Relaxed structures: Ti2NbCAs2

In Ti2NbCAs2, one Ti atom in 8 (6-fold site) was replaced by Mn, Zr or Bi. All runs used one cell of 24 atoms, in which the atoms and the lattice relaxed.

Mn substituting for Ti (6-fold site) in Ti2NbCAs2 (P3m1), 1 in 8, relaxed in PBEsol (VASP):
24
Lattice="6.5565 -0.001 0.0148 -3.2791 5.6803 -0.0007 0.0206 0.0109 9.2477" pbc="T T T"
Ti 3.452 0.012 0.137
Ti 1.74 2.988 0.123
Mn 3.012 5.525 0.112
As 1.5 0.871 1.584
As 5.043 1.05 1.694
As -0.089 3.73 1.686
As 3.427 3.84 1.693
Ti 3.249 1.875 3.493
Ti -1.616 4.745 3.547
Ti 1.63 4.727 3.477
Ti 0.022 1.906 3.551
C 4.923 2.844 4.595
C 1.636 2.882 4.577
C 0.035 5.654 4.576
C 3.253 5.663 4.572
Nb 1.639 0.946 5.661
Nb 4.905 0.96 5.718
Nb 3.284 3.768 5.72
Nb -0.015 3.778 5.775
As 3.208 1.845 7.603
As 1.711 4.78 7.576
As 0.12 1.718 7.66
As -1.728 4.927 7.661
Ti -1.576 2.879 9.043

Zr substituting for Ti (6-fold site) in Ti2NbCAs2 (P3m1), 1 in 8, relaxed in PBEsol (VASP):
{"group": "P3m1", "cell": {"a": 6.67, "c": 9.244}, "sites": [["As", "1b", "1/3", "2/3", 0.1856], ["As", "1c", "2/3", "1/3", 0.8207], ["As", "3d", 0.1771, 0.3542, 0.8146], ["As", "3d", 0.3408, 0.1704, 0.1887], ["C", "1a", 0, 0, 0.4961], ["C", "3d", 0.5017, 0.0034, 0.4946], ["Nb", "1b", "1/3", "2/3", 0.608], ["Nb", "3d", 0.3312, 0.1656, 0.6188], ["Ti", "1c", "2/3", "1/3", 0.3834], ["Ti", "3d", 0.1657, 0.3313, 0.3795], ["Ti", "3d", 0.5008, 0.0016, 0.0073], ["Zr", "1a", 0, 0, 0.9956]]}

Bi substituting for Ti (6-fold site) in Ti2NbCAs2 (P3m1), 1 in 8, relaxed in PBEsol (VASP):
24
Lattice="6.5297 -0.0005 0.0003 -3.2653 5.6546 -0.0006 0.0005 -0.0007 9.8823" pbc="T T T"
Ti 3.567 0 0.019
Ti 1.468 2.557 0.021
Ti 4.734 3.098 0.024
Bi 6.52 -0.001 0.072
As -0.007 3.771 1.789
As 1.899 0.984 1.96
As 4.715 1.157 1.961
As 3.155 3.51 1.962
Ti 0.006 1.86 3.781
Ti -1.669 4.711 3.78
Ti 1.637 4.736 3.781
Ti 3.256 1.884 3.995
C 6.522 -0.001 4.888
C 1.633 2.845 4.889
C 4.9 2.808 4.888
C -0.03 5.653 4.889
Nb -0.009 3.769 5.892
Nb 1.597 0.94 6.087
Nb 4.904 0.919 6.086
Nb 3.268 3.793 6.085
As -0.109 2.088 7.935
As 1.499 4.523 7.934
As -1.416 4.695 7.935
As 3.258 1.886 8.115
